Relaxed structures: FeTi2Si2

In FeTi2Si2, one Si atom in 12 (next to 3 Fe, 1 Si and 5 Ti) was replaced by Ga or Sb. All runs used one cell of 30 atoms, in which the atoms and the lattice relaxed.

FeTi2Si2 (C2/m), relaxed in HSE06:
{"group": "C2/m", "cell": {"a": 9.22, "b": 3.784, "c": 8.851, "beta": 117.95}, "sites": [["Fe", "4i", 0.2237, 0.5, 0.3766], ["Si", "4i", 0.0202, 0.5, 0.8742], ["Si", "4i", 0.148, 0.5, 0.5821], ["Ti", "4i", 0.0067, 0, 0.332], ["Ti", "4i", 0.178, 0, 0.0955]]}

FeTi2Si2 (C2/m), relaxed in HISS:
{"group": "C2/m", "cell": {"a": 9.159, "b": 3.775, "c": 8.813, "beta": 117.97}, "sites": [["Fe", "4i", 0.2243, 0.5, 0.377], ["Si", "4i", 0.0199, 0.5, 0.8739], ["Si", "4i", 0.1486, 0.5, 0.5827], ["Ti", "4i", 0.0071, 0, 0.3326], ["Ti", "4i", 0.1778, 0, 0.0946]]}

Ga substituting for Si (next to 3 Fe, 1 Si and 5 Ti) in FeTi2Si2 (C2/m), 1 in 12, relaxed in r2SCAN:
30
Lattice="4.6571 -5.6819 -0.0053 -4.6571 -5.6819 0.0053 4.1525 0 -7.9097" pbc="T T T"
Ti 0.75 -5.682 -7.178
Ti 5.413 -7.577 -7.139
Ti 5.413 -3.787 -7.139
Si 3.445 -9.482 -6.947
Si 3.44 -5.682 -6.914
Si 3.445 -1.882 -6.947
Ti 2.881 -7.624 -5.284
Ti -1.801 -5.682 -5.272
Ti 2.881 -3.739 -5.284
Fe -0.039 -7.613 -4.955
Fe -0.039 -3.751 -4.955
Fe 4.651 -5.682 -4.943
Si 1.052 -9.475 -4.589
Ga 1.117 -5.682 -4.628
Si 1.052 -1.889 -4.589
Si 3.1 -9.466 -3.304
Si 3.123 -5.682 -3.288
Si 3.1 -1.898 -3.304
Fe 4.152 -7.577 -2.96
Fe 4.152 -3.787 -2.96
Fe -0.546 -5.682 -2.93
Ti 1.304 -7.579 -2.629
Ti 5.986 -5.682 -2.619
Ti 1.304 -3.785 -2.629
Si 0.702 -9.466 -0.987
Si 0.701 -5.682 -0.981
Si 0.702 -1.898 -0.987
Ti -1.271 -7.569 -0.766
Ti 3.39 -5.682 -0.771
Ti -1.271 -3.795 -0.766

Ga substituting for Si (next to 3 Fe, 1 Si and 5 Ti) in FeTi2Si2 (C2/m), 1 in 12, relaxed in PBEsol:
30
Lattice="4.6402 -5.6474 0.0045 -4.6402 -5.6474 -0.0045 4.1208 0 -7.8673" pbc="T T T"
Ti 5.377 -7.531 -7.093
Ti 0.73 -5.647 -7.14
Ti 5.377 -3.763 -7.093
Si 3.408 -9.425 -6.912
Si 3.403 -5.647 -6.876
Si 3.408 -1.87 -6.912
Ti 2.856 -7.58 -5.257
Ti -1.812 -5.647 -5.255
Ti 2.856 -3.715 -5.257
Fe -0.051 -7.562 -4.943
Fe 4.62 -5.647 -4.919
Fe -0.051 -3.732 -4.943
Si 1.044 -9.416 -4.573
Ga 1.114 -5.647 -4.612
Si 1.044 -1.879 -4.573
Si 3.074 -9.41 -3.279
Si 3.098 -5.647 -3.261
Si 3.074 -1.885 -3.279
Fe 4.133 -7.531 -2.93
Fe -0.538 -5.647 -2.912
Fe 4.133 -3.764 -2.93
Ti 1.295 -7.531 -2.614
Ti 5.962 -5.647 -2.594
Ti 1.295 -3.763 -2.614
Si 0.707 -9.409 -0.981
Si 0.706 -5.647 -0.972
Si 0.707 -1.886 -0.981
Ti -1.266 -7.522 -0.769
Ti 3.377 -5.647 -0.765
Ti -1.266 -3.773 -0.769

Ga substituting for Si (next to 3 Fe, 1 Si and 5 Ti) in FeTi2Si2 (C2/m), 1 in 12, relaxed in HSE06:
30
Lattice="4.614 -5.6971 -0.0112 -4.614 -5.6971 0.0112 4.1241 0 -7.8697" pbc="T T T"
Ti 0.748 -5.697 -7.17
Ti 5.367 -7.594 -7.123
Ti 5.367 -3.8 -7.123
Si 3.422 -9.508 -6.9
Si 3.409 -5.697 -6.867
Si 3.422 -1.886 -6.9
Ti 2.874 -7.646 -5.25
Ti -1.754 -5.697 -5.225
Ti 2.874 -3.748 -5.25
Fe -0.028 -7.643 -4.909
Fe 4.619 -5.697 -4.904
Fe -0.028 -3.751 -4.909
Si 1.039 -9.506 -4.572
Ga 1.099 -5.697 -4.623
Si 1.039 -1.889 -4.572
Si 3.088 -9.49 -3.273
Si 3.103 -5.697 -3.259
Si 3.088 -1.904 -3.273
Fe 4.101 -7.594 -2.963
Fe 4.101 -3.8 -2.963
Fe -0.56 -5.697 -2.926
Ti 1.298 -7.601 -2.627
Ti 5.939 -5.697 -2.615
Ti 1.298 -3.794 -2.627
Si 0.698 -9.488 -0.999
Si 0.698 -5.697 -0.994
Si 0.698 -1.906 -0.999
Ti 3.365 -5.697 -0.754
Ti -1.259 -7.593 -0.738
Ti -1.259 -3.801 -0.738

Ga substituting for Si (next to 3 Fe, 1 Si and 5 Ti) in FeTi2Si2 (C2/m), 1 in 12, relaxed in HISS:
30
Lattice="4.5816 -5.6872 -0.0125 -4.5816 -5.6872 0.0125 4.0975 0 -7.8302" pbc="T T T"
Ti 5.33 -7.579 -7.095
Ti 0.742 -5.687 -7.141
Ti 5.33 -3.795 -7.095
Si 3.403 -9.491 -6.861
Si 3.403 -1.884 -6.861
Si 3.386 -5.687 -6.832
Ti 2.859 -7.631 -5.215
Ti -1.734 -5.687 -5.187
Ti 2.859 -3.743 -5.215
Fe -0.02 -7.628 -4.879
Fe 4.593 -5.687 -4.881
Fe -0.02 -3.747 -4.879
Si 1.03 -9.489 -4.556
Ga 1.095 -5.687 -4.602
Si 1.03 -1.886 -4.556
Si 3.068 -9.473 -3.253
Si 3.068 -1.901 -3.253
Si 3.086 -5.687 -3.237
Fe 4.069 -7.582 -2.952
Fe 4.069 -3.792 -2.952
Fe -0.563 -5.687 -2.913
Ti 1.285 -7.587 -2.622
Ti 5.885 -5.687 -2.612
Ti 1.285 -3.787 -2.622
Si 0.693 -9.471 -0.996
Si 0.692 -5.687 -0.993
Si 0.693 -1.904 -0.996
Ti -1.248 -7.584 -0.728
Ti 3.342 -5.687 -0.742
Ti -1.248 -3.791 -0.728

Sb substituting for Si (next to 3 Fe, 1 Si and 5 Ti) in FeTi2Si2 (C2/m), 1 in 12, relaxed in r2SCAN:
30
Lattice="4.7049 -5.7124 0.001 -4.7049 -5.7124 -0.001 4.1843 0 -7.927" pbc="T T T"
Ti 0.744 -5.712 -7.28
Ti 5.457 -7.621 -7.146
Ti 5.457 -3.804 -7.146
Si 3.452 -9.543 -6.989
Si 3.452 -1.881 -6.989
Si 3.496 -5.712 -6.925
Ti 2.953 -7.71 -5.295
Ti -1.892 -5.712 -5.317
Ti 2.953 -3.715 -5.295
Fe -0.109 -7.71 -4.983
Fe -0.109 -3.715 -4.983
Fe 4.718 -5.712 -4.946
Sb 1.129 -5.712 -4.667
Si 1.064 -9.522 -4.591
Si 1.064 -1.903 -4.591
Si 3.106 -9.52 -3.295
Si 3.106 -1.905 -3.295
Si 3.254 -5.712 -3.247
Fe 4.202 -7.639 -2.958
Fe 4.202 -3.786 -2.958
Fe -0.593 -5.712 -2.927
Ti 1.355 -7.65 -2.598
Ti 6.046 -5.712 -2.603
Ti 1.355 -3.774 -2.598
Si 0.699 -9.508 -0.994
Si 0.701 -5.712 -0.992
Si 0.699 -1.917 -0.994
Ti -1.299 -7.599 -0.769
Ti 3.402 -5.712 -0.763
Ti -1.299 -3.826 -0.769

Sb substituting for Si (next to 3 Fe, 1 Si and 5 Ti) in FeTi2Si2 (C2/m), 1 in 12, relaxed in PBEsol:
30
Lattice="4.6845 -5.6802 0.0115 -4.6845 -5.6802 -0.0115 4.1485 0 -7.884" pbc="T T T"
Ti 0.72 -5.68 -7.241
Ti 5.414 -7.578 -7.101
Ti 5.414 -3.782 -7.101
Si 3.411 -9.49 -6.952
Si 3.411 -1.871 -6.952
Si 3.451 -5.68 -6.888
Ti 2.923 -7.665 -5.268
Ti -1.895 -5.68 -5.298
Ti 2.923 -3.695 -5.268
Fe -0.12 -7.665 -4.971
Fe -0.12 -3.695 -4.971
Fe 4.681 -5.68 -4.925
Si 1.056 -9.468 -4.576
Sb 1.118 -5.68 -4.645
Si 1.056 -1.892 -4.576
Si 3.078 -9.467 -3.27
Si 3.078 -1.893 -3.27
Si 3.228 -5.68 -3.22
Fe 4.18 -7.599 -2.929
Fe -0.593 -5.68 -2.902
Fe 4.18 -3.761 -2.929
Ti 1.35 -7.598 -2.585
Ti 6.011 -5.68 -2.581
Ti 1.35 -3.763 -2.585
Si 0.705 -9.453 -0.989
Si 0.705 -5.68 -0.982
Si 0.705 -1.908 -0.989
Ti -1.291 -7.555 -0.772
Ti 3.388 -5.68 -0.754
Ti -1.291 -3.805 -0.772

Sb substituting for Si (next to 3 Fe, 1 Si and 5 Ti) in FeTi2Si2 (C2/m), 1 in 12, relaxed in HSE06:
30
Lattice="4.6592 -5.7284 -0.0073 -4.6592 -5.7284 0.0073 4.1576 0 -7.8751" pbc="T T T"
Ti 0.739 -5.728 -7.238
Ti 5.414 -7.644 -7.121
Ti 5.414 -3.812 -7.121
Si 3.425 -9.572 -6.932
Si 3.467 -5.728 -6.866
Si 3.425 -1.885 -6.932
Ti 2.944 -7.737 -5.256
Ti 7.448 -5.728 -5.293
Ti 2.944 -3.72 -5.256
Fe -0.089 -7.726 -4.925
Fe 4.696 -5.728 -4.899
Fe -0.089 -3.731 -4.925
Si 1.048 -9.547 -4.567
Sb 1.128 -5.728 -4.647
Si 1.048 -1.91 -4.567
Si 3.095 -9.544 -3.262
Si 3.095 -1.913 -3.262
Si 3.235 -5.728 -3.218
Fe 4.146 -7.656 -2.959
Fe 4.146 -3.801 -2.959
Fe -0.6 -5.728 -2.936
Ti 1.347 -7.674 -2.583
Ti 6.009 -5.728 -2.59
Ti 1.347 -3.783 -2.583
Si 0.699 -9.537 -1.003
Si 0.697 -5.728 -1.006
Si 0.699 -1.92 -1.003
Ti -1.284 -7.623 -0.742
Ti 3.37 -5.728 -0.748
Ti -1.284 -3.834 -0.742

Sb substituting for Si (next to 3 Fe, 1 Si and 5 Ti) in FeTi2Si2 (C2/m), 1 in 12, relaxed in HISS:
30
Lattice="4.6217 -5.7229 -0.0113 -4.6217 -5.7229 0.0113 4.131 0 -7.8347" pbc="T T T"
Ti 0.737 -5.723 -7.207
Ti 5.377 -7.639 -7.09
Ti 5.377 -3.807 -7.09
Si 3.407 -9.562 -6.891
Si 3.407 -1.884 -6.891
Si 3.442 -5.723 -6.832
Ti 2.927 -7.727 -5.225
Ti -1.85 -5.723 -5.24
Ti 2.927 -3.719 -5.225
Fe -0.071 -7.718 -4.893
Fe 4.663 -5.723 -4.874
Fe -0.071 -3.727 -4.893
Sb 1.12 -5.723 -4.629
Si 1.041 -9.541 -4.544
Si 1.041 -1.905 -4.544
Si 3.079 -9.536 -3.245
Si 3.208 -5.723 -3.199
Si 3.079 -1.91 -3.245
Fe 4.104 -7.645 -2.95
Fe 4.104 -3.8 -2.95
Fe -0.595 -5.723 -2.922
Ti 1.331 -7.669 -2.573
Ti 5.963 -5.723 -2.586
Ti 1.331 -3.777 -2.573
Si 0.694 -9.528 -1.001
Si 0.696 -5.723 -1.002
Si 0.694 -1.918 -1.001
Ti -1.273 -7.62 -0.732
Ti 3.349 -5.723 -0.741
Ti -1.273 -3.826 -0.732
